Relaxed structures: CrSiTe3

One point defect at a time was put into a sheet of CrSiTe3: Cr-on-Si antisite; Cr vacancy; Si-on-Cr antisite. The perfect cell has 30 atoms. Its lattice was held, and the atoms relaxed.

A sheet of CrSiTe3, spin-polarized, relaxed in r2SCAN (VASP):
30
Lattice="10.237 5.9103 0 -10.237 5.9103 0 0 0 16.425" pbc="T T F"
Te 1.226 2.124 6.483
Te -2.186 3.786 6.483
Te 4.639 3.786 6.483
Te -5.865 5.91 6.483
Te 0.96 5.91 6.483
Te 7.785 5.91 6.483
Te -2.186 8.034 6.483
Te 4.639 8.034 6.483
Te 1.226 9.697 6.483
Si 0 0 7.079
Si -3.412 5.91 7.079
Si 3.412 5.91 7.079
Cr -3.412 1.97 8.213
Cr 3.412 1.97 8.213
Cr -6.825 3.94 8.213
Cr 0 3.94 8.213
Cr 6.825 3.94 8.213
Cr 0 7.88 8.213
Si 0 0 9.346
Si -3.412 5.91 9.346
Si 3.412 5.91 9.346
Te -1.226 2.124 9.942
Te -4.639 3.786 9.942
Te 2.186 3.786 9.942
Te -7.785 5.91 9.942
Te -0.96 5.91 9.942
Te 5.865 5.91 9.942
Te -4.639 8.034 9.942
Te 2.186 8.034 9.942
Te -1.226 9.697 9.942

A neutral Cr-on-Si antisite in a sheet of CrSiTe3, 30-atom cell, spin-polarized, relaxed in r2SCAN (VASP):
30
Lattice="10.237 5.9103 0 -10.237 5.9103 0 0 0 16.425" pbc="T T F"
Te -2.187 3.789 6.426
Te 4.636 3.79 6.427
Te -5.862 5.91 6.426
Te 0.964 5.91 6.427
Te -2.187 8.032 6.426
Te 4.636 8.031 6.427
Te 1.18 2.044 6.545
Te 7.877 5.91 6.545
Te 1.18 9.777 6.545
Si -3.412 5.91 7.042
Si 3.412 5.91 7.039
Si 0 0 7.505
Cr -3.419 1.981 8.166
Cr -6.812 3.94 8.166
Cr -0.006 3.952 8.166
Cr -6.812 7.881 8.166
Cr -0.006 7.869 8.166
Cr -3.419 9.84 8.166
Si -3.412 5.91 9.313
Si 3.412 5.91 9.309
Cr 0 0 9.891
Te -1.282 2.221 9.884
Te -4.639 3.785 9.911
Te 2.185 3.784 9.902
Te -7.672 5.91 9.884
Te -0.958 5.91 9.911
Te 5.867 5.91 9.902
Te -4.639 8.036 9.911
Te 2.185 8.037 9.902
Te -1.282 9.599 9.884

A neutral Cr-on-Si antisite in a sheet of CrSiTe3, 30-atom cell, spin-polarized, relaxed in PBEsol (GPAW):
30
Lattice="10.068 5.8128 0 -10.068 5.8128 0 0 0 16.425" pbc="T T F"
Te -2.126 3.683 6.448
Te -5.816 5.813 6.448
Te -2.126 7.943 6.448
Te 4.585 3.684 6.455
Te 0.898 5.813 6.455
Te 4.585 7.942 6.455
Te 1.167 2.021 6.574
Te 7.735 5.813 6.574
Te 1.167 9.605 6.574
Si -3.356 5.813 7.039
Si 3.356 5.813 7.037
Si 0 0 7.624
Cr -3.359 1.944 8.153
Cr -6.705 3.876 8.153
Cr -0.004 3.881 8.153
Cr -6.705 7.75 8.153
Cr -0.004 7.745 8.153
Cr -3.359 9.681 8.153
Si -3.356 5.813 9.315
Si 3.356 5.813 9.313
Te -1.262 2.186 9.836
Te -7.544 5.813 9.836
Te -1.262 9.44 9.836
Te -4.589 3.677 9.871
Te 2.122 3.675 9.863
Te -0.889 5.813 9.871
Te 5.825 5.813 9.863
Te -4.589 7.949 9.871
Te 2.122 7.951 9.863
Cr 0 0 9.985

A neutral Cr vacancy in a sheet of CrSiTe3, 30-atom cell, spin-polarized, relaxed in r2SCAN (VASP):
29
Lattice="10.237 5.9103 0 -10.237 5.9103 0 0 0 16.425" pbc="T T F"
Te 1.106 2.159 6.346
Te 4.729 3.873 6.346
Te -5.835 5.789 6.346
Te -2.152 3.765 6.503
Te 0.979 5.9 6.478
Te 7.749 5.891 6.503
Te -2.205 8.023 6.478
Te 4.64 8.075 6.503
Te 1.226 9.718 6.478
Si 0.007 0.038 7.073
Si -3.449 5.897 7.073
Si 3.442 5.885 7.073
Cr -3.412 1.97 8.227
Cr 0.066 3.902 8.213
Cr 6.759 3.902 8.213
Cr -6.825 4.016 8.213
Cr 0 7.88 8.198
Si -10.2 5.897 9.352
Si -3.419 5.949 9.352
Si 3.382 5.885 9.352
Te -1.208 2.113 9.947
Te -4.638 3.808 9.947
Te -0.924 5.891 9.922
Te 5.846 5.9 9.947
Te 2.184 8.075 9.922
Te -1.26 9.675 9.922
Te 2.096 3.873 10.079
Te -7.814 5.789 10.079
Te -4.519 8.069 10.079

A neutral Cr vacancy in a sheet of CrSiTe3, 30-atom cell, spin-polarized, relaxed in PBEsol (GPAW):
29
Lattice="10.068 5.8128 0 -10.068 5.8128 0 0 0 16.425" pbc="T T F"
Te 1.145 2.171 6.399
Te 4.663 3.735 6.399
Te -5.808 5.719 6.399
Te -2.085 3.663 6.531
Te 0.916 5.803 6.516
Te 7.571 5.787 6.531
Te -2.144 7.931 6.516
Te 4.583 7.988 6.531
Te 1.228 9.517 6.516
Si 0.005 0.046 7.072
Si -3.399 5.794 7.072
Si 3.394 5.785 7.072
Cr -3.356 1.938 8.216
Cr 0.081 3.828 8.213
Cr 6.631 3.828 8.213
Cr -6.712 3.969 8.213
Cr 0 7.75 8.209
Si -10.025 5.794 9.353
Si 3.318 5.785 9.353
Si -3.361 5.859 9.353
Te -1.212 2.118 9.909
Te -4.584 3.704 9.909
Te -0.859 5.787 9.894
Te 5.796 5.803 9.909
Te 2.129 7.988 9.894
Te -1.271 9.475 9.894
Te 2.049 3.735 10.026
Te -7.616 5.719 10.026
Te -4.501 7.983 10.026

A neutral Si-on-Cr antisite in a sheet of CrSiTe3, 30-atom cell, spin-polarized, relaxed in r2SCAN (VASP):
30
Lattice="10.237 5.9103 0 -10.237 5.9103 0 0 0 16.425" pbc="T T F"
Te 1.179 2.124 6.466
Te -2.168 3.779 6.482
Te 4.662 3.827 6.466
Te -5.842 5.869 6.466
Te 0.961 5.912 6.482
Te 7.769 5.898 6.482
Te -2.185 8.032 6.482
Te 4.636 8.054 6.482
Te 1.224 9.697 6.482
Si -3.405 5.904 7.078
Si 3.414 5.92 7.078
Si 10.227 5.907 7.078
Cr -3.412 1.97 8.21
Si 3.412 1.97 8.213
Cr -6.825 3.94 8.213
Cr 0 3.94 8.213
Cr 6.825 3.94 8.213
Cr 0 7.88 8.215
Si -3.403 5.907 9.347
Si 3.411 5.92 9.347
Si -0.008 11.814 9.347
Te -1.227 2.122 9.943
Te -4.636 3.787 9.943
Te -0.944 5.898 9.943
Te 5.863 5.912 9.943
Te 2.189 8.054 9.943
Te -1.244 9.689 9.943
Te 2.162 3.827 9.959
Te -7.808 5.869 9.959
Te -4.592 8.035 9.959

A neutral Si-on-Cr antisite in a sheet of CrSiTe3, 30-atom cell, spin-polarized, relaxed in PBEsol (GPAW):
30
Lattice="10.068 5.8128 0 -10.068 5.8128 0 0 0 16.425" pbc="T T F"
Te 1.182 2.148 6.515
Te -2.116 3.682 6.503
Te 4.625 3.715 6.515
Te -5.807 5.763 6.515
Te 0.888 5.815 6.515
Te 7.603 5.804 6.503
Te -2.12 7.949 6.515
Te 4.581 7.952 6.503
Te 1.232 9.487 6.515
Si -3.35 5.814 7.075
Si 3.352 5.818 7.075
Si -0.002 11.62 7.075
Cr -3.356 1.938 8.202
Si 3.356 1.938 8.213
Cr -0.01 3.881 8.213
Cr 6.722 3.881 8.213
Cr 0 7.75 8.223
Cr 3.356 9.676 8.213
Si -3.354 5.807 9.35
Si 3.36 5.818 9.35
Si 10.062 5.814 9.35
Te -1.236 2.136 9.91
Te -4.588 3.674 9.91
Te 2.087 3.715 9.91
Te -7.617 5.763 9.91
Te -0.891 5.804 9.922
Te 5.824 5.815 9.91
Te -4.538 7.961 9.91
Te 2.131 7.952 9.922
Te -1.24 9.495 9.922
